Tetragonal Mg3Cd3S4Se2 from first principles

The starting structure is that of CdS (Fm-3m), with 1/3 of the S replaced by Se and 1/2 of the Cd replaced by Mg in one ordered arrangement.

How was it computed?
We optimised the atoms and lattice with plane-wave r2SCAN in our DFT code, keeping the symmetry. We then ran G0W0@HSE06 (VASP) on the result.

Computing times, on virtual CPUs of a shared AMD EPYC server
Method | k-points | One run
r2SCAN (our DFT code) | 8×8×2 | 97 s on 1 CPU
r2SCAN (VASP) | 8×8×2 | not given
r2SCAN+SOC (our DFT code) | 8×8×2 | 3 min on 2 CPUs
HSE06 (our DFT code) | 4×4×1 | 70 s on 1 CPU
HSE12 (VASP) | 4×4×1 | not given
G0W0@HSE06 (VASP) | 4×4×1 | not given
evGW0@r2SCAN (VASP) | 4×4×1 | not given
One run is the wall time to compute the 12-atom cell from scratch, at fixed geometry with those k-points, plus any analysis of its bands, orbitals and charges, which differs between methods.

The G0W0@HSE06 k-mesh misses a band edge, which was reached by a step of 0.20 eV along the r2SCAN bands. The formation energy's elemental references include the S8 molecule.

Where are the atoms?
The crystal is tetragonal (P4mm). Its primitive cell in JSON:
{"lattice_angstrom": [[3.8376, 0.0, 0.0], [0.0, 3.8376, 0.0], [0.0, 0.0, 16.2841]], "species": ["Mg", "Mg", "Mg", "S", "S", "S", "S", "Se", "Se", "Cd", "Cd", "Cd"], "fractional": [[0.5, 0.5, 0.1648], [0.0, 0.0, 0.6632], [0.5, 0.5, 0.8312], [0.5, 0.5, 0.3339], [0.0, 0.0, 0.5051], [0.5, 0.5, 0.6685], [0.5, 0.5, 0.9983], [0.0, 0.0, 0.1676], [0.0, 0.0, 0.8283], [0.0, 0.0, 0.9977], [0.0, 0.0, 0.3389], [0.5, 0.5, 0.5025]]}

What does the calculation predict?
Property | r2SCAN | G0W0@HSE06
Band gap (eV) | 1.10 | 1.85
Formation energy (eV/atom) | −1.133 | n/a
Volume per atom (Å³) | 19.99 | n/a

In r2SCAN the gap is indirect; the valence edge is mainly S p and Se p; the conduction edge is mainly Cd s. The self-consistent evGW0@r2SCAN in the program VASP gives a band gap of 1.76 eV. Local-orbital PBEsol in the program CP2K disagrees on the band gap, giving 0.45 eV. OptB88-vdW in the program Quantum ESPRESSO disagrees on the band gap, giving 0.50 eV.

What is known of its stability?
At 0 K, PBEsol in our DFT code finds no imaginary vibration at the zone centre.